Crystal record: Li4Al2GaBSe8 (C2)

Li4Al2GaBSe8 was built from Cu2AlBSe4 (I-4) by replacing Cu by Li, then replacing 50% of the B by Ga in an ordered pattern.

We optimised the atoms and lattice with plane-wave HSE06 in VASP, keeping the symmetry. We then ran G0W0@r2SCAN (VASP) on the result. For comparison we relaxed it with r2SCAN (VASP).

Computing times, on virtual CPUs of a shared Intel Xeon server
Method | k-points | One run
HSE06 (VASP) | 3×3×2 | not given
r2SCAN (VASP) | 4×4×3 | not given
r2SCAN+rVV10 (VASP) | 4×4×3 | not given
TASK (GPAW) | 4×4×3 | 5 min on 2 CPUs
M08-SO (VASP) | 2×2×2 | not given
G0W0@r2SCAN (VASP) | 2×2×2 | not given
evGW0@r2SCAN (VASP) | 2×2×2 | not given
One run is the wall time to compute the 16-atom cell from scratch, at fixed geometry with those k-points, plus any analysis of its bands, orbitals and charges, which differs between methods. Semilocal runs correct the energies, forces and stresses of HSE06 (VASP) for a coarse k-mesh, and a single run's time leaves them out.

The G0W0@r2SCAN gap is rough, as its basis and k-mesh aren't fully converged. The HSE06 k-mesh is coarse, which can put its gap about 0.05 eV off.

Property | HSE06 | G0W0@r2SCAN | r2SCAN
Band gap (eV) | 3.58 | 4.13 | 3.07
Formation energy (eV/atom) | −1.030 | n/a | −1.055
Volume per atom (Å³) | 21.77 | n/a | 21.82
Harmonic-mean electron mass (m_e) | n/a | n/a | 0.459

In HSE06 the gap is direct in this ordered cell; the valence edge is mainly Se p. The self-consistent evGW0@r2SCAN in the program VASP gives a band gap of 4.24 eV. Local-orbital LDA in the program GPAW disagrees on the harmonic-mean electron mass, giving 0.312 m_e.

At 0 K, the machine-learned potential PET-OMat-S finds no imaginary vibration in a supercell of 64 atoms. Its HSE06 energy of mixing from Li2AlBSe4 and Li2AlGaSe4 in the I-4 structure is +10 meV/atom.

Monoclinic, C2 (No. 5), with a = 8.239 Å, b = 10.235 Å, c = 8.263 Å, β = 90.1°
Ga 2a (0, 0.4941, 0)
B 2b (0, 0.0072, 1/2)
Al 4c (0.259, 0.2503, 0.735)
Li 4c (0.252, 0.2516, 0.258), 2a (0, 0.0084, 0), 2b (0, 0.4875, 1/2)
Se 4c (0.005, 0.6191, 0.245), 4c (0.013, 0.1227, 0.707), 4c (0.258, 0.8646, 0.013), 4c (0.291, 0.3931, 0.507)